Tetragonal Co4NbV3 from first principles

This crystal was built from CoV (P4/mmm) by replacing 25% of the V by Nb in an ordered pattern.

Our DFT code relaxed the cell in r2SCAN, with our DFT code's soft PAW datasets, plane waves to 500 eV, Gaussian smearing of 0.1 eV. A copy was also relaxed with the hybrid HSE06 (our DFT code) and PBEsol (our DFT code).

Computing times, on virtual CPUs of a shared Intel Xeon server
Method | k-points | One run
r2SCAN (our DFT code) | 9×9×9 | 3 min on 1 CPU
PBEsol (our DFT code) | 9×9×9 | 2.1 min on 1 CPU
r2SCAN (our DFT code, second run) | 9×9×9 | 2.4 min on 1 CPU
HSE06 (our DFT code) | 7×7×7 | 2.2 min on 6 CPUs
RPA@r2SCAN (VASP) | n/a | not given
One run is the wall time to compute the 8-atom cell from scratch, at fixed geometry with those k-points, plus any analysis of its bands, orbitals and charges, which differs between methods. The RPA's time for a cell covers about twenty starts of its program, on the primitive cell and several k-meshes, which count as one run.

The properties listed below are for a state with no moment on Co. HSE06 tends to make a metal's bands too wide and its moments too large, so a GGA is often nearer to measurement. The density of states is a broadened average over interpolated bands, and can be 20% or more from the value at the Fermi level itself.

The crystal is tetragonal (I4/mmm). Its primitive cell in POSCAR format:
Co4NbV3
1.0
2.628 2.628 3.489
-2.628 2.628 -3.489
-2.628 -2.628 3.489
Nb V Co
1 3 4
Direct
0 0 0
0 0.5 0.5
0.5 0 0.5
0.5 0.5 0
0.5 0 0
0.5 0.5 0.5
0 0 0.5
0 0.5 0

At 0 K, r2SCAN finds no imaginary vibration at the zone centre. In r2SCAN it is unstable against its elements. The RPA's numerical error is about 5 meV per atom in a crystal with a clear gap and 15 in one without, or at times three times that, so it doesn't resolve smaller differences. Its formation energies count from magnetic elements whose own energies can be 0.1 to 0.2 eV per atom off. In RPA@r2SCAN (VASP), at the r2SCAN geometry, this crystal's formation energy from the elements is −0.026 eV/atom, and its energy of mixing from CoV and CoNb in the P4/mmm structure is 20.5 meV/atom.

Property | r2SCAN | HSE06 | PBEsol
Formation energy (eV/atom) | 0.023 | 0.272 | −0.117
Volume per atom (Å³) | 12.05 | 11.86 | 11.87
Bulk modulus (GPa) | n/a | n/a | 239
Density of states within 0.4 eV of E_F (states/eV per atom) | 1.12 | 0.85 | 1.18
Shear modulus (GPa) | n/a | n/a | 75
Debye temperature from elasticity (K) | n/a | n/a | 439

It has no band gap in r2SCAN, and the states at the Fermi level are mainly V d and Co d. It has none in HSE06 either.